Crystal record: FeZn2InN (P4/mmm)

This crystal was modelled from FeCo2InN (P4/mmm) by replacing Co by Zn.

How was it computed?
Our DFT code relaxed the cell in PBEsol, with our DFT code's soft PAW datasets, plane waves to 420 eV, Gaussian smearing of 0.1 eV. A copy was also relaxed with the hybrid HSE06 (our DFT code).

Computing times, on virtual CPUs of a shared AMD EPYC server
Method | k-points | One run
PBEsol (our DFT code) | 9×9×9 | 38 s on 1 CPU
r2SCAN (our DFT code) | 9×9×9 | 32 s on 1 CPU
rMGGAC (VASP) | 9×9×9 | not given
HSE06 (our DFT code) | 7×7×7 | 46 s on 4 CPUs
HSE06 (VASP) | 8×8×8 | not given
PBEsol+DMFT (w2dynamics) | 14×12×12 | not given
One run is the wall time to compute the 5-atom cell from scratch, at fixed geometry with those k-points, plus any analysis of its bands, orbitals and charges, which differs between methods. HSE06 (VASP) takes its exact exchange from every second k-point along each axis. DMFT's k-points and times are for primitive cells, which can have fewer atoms, and one run covers its bands and all the iterations of its loop.

A machine-learned potential finds that this structure, once disturbed, distorts and gains at least 188 meV per atom. PBEsol: This metal's shear constants change too much with the k-mesh or smearing to give. HSE06 tends to make a metal's bands too wide and its moments too large, so a GGA is often nearer to measurement. The density of states is a broadened average over interpolated bands, and can be 20% or more from the value at the Fermi level itself. Bulk FeZn2InN was computed with parallel spins. At its relaxed geometry under PBEsol, the lower of two antiparallel starts ends about 70 meV per magnetic atom lower, so the moment, gap and stability given are not the ground state's.

Where are the atoms?
data_FeZn2InN
_symmetry_space_group_name_H-M 'P4/mmm'
_symmetry_Int_Tables_number 123
_cell_length_a 4.352
_cell_length_b 4.352
_cell_length_c 3.609
_cell_angle_alpha 90
_cell_angle_beta 90
_cell_angle_gamma 90
loop_
_atom_site_label
_atom_site_fract_x
_atom_site_fract_y
_atom_site_fract_z
N1 0 0 0.5
Fe1 0 0 0
Zn1 0 0.5 0.5
In1 0.5 0.5 0

What does the calculation predict?
Formation energy (eV/atom): PBEsol gives 0.283
Spin moment per atom (μB): PBEsol gives 0.11, HSE06 gives 0.72
Volume per atom (Å³): PBEsol gives 13.67
Density of states at E_F (states/eV per atom): PBEsol gives 0.52, HSE06 gives 0.34

It has no band gap in PBEsol. It has none in HSE06 either. Local-orbital LDA in the program CP2K has no result, as it didn't converge within the allowed steps. OFR2 in the program VASP has no result, as it failed a test of convergence. Dynamical mean-field theory (PBEsol+DMFT in w2dynamics; U = 7.2 eV and J = 0.82 eV on Fe d; a static U of 6 eV on N p) describes the paramagnet at 600 K. Such results depend on U and J, and some true Mott insulators stay metals. The paramagnet is a metal whose quasiparticles are damped, so its mass enhancement is rough. It has a mass enhancement of 2.2 and unscreened d moments of up to 1.2 μB.

What is known of its stability?
At 0 K, PBEsol finds it unstable in this magnetic order. In PBEsol it is unstable against its elements.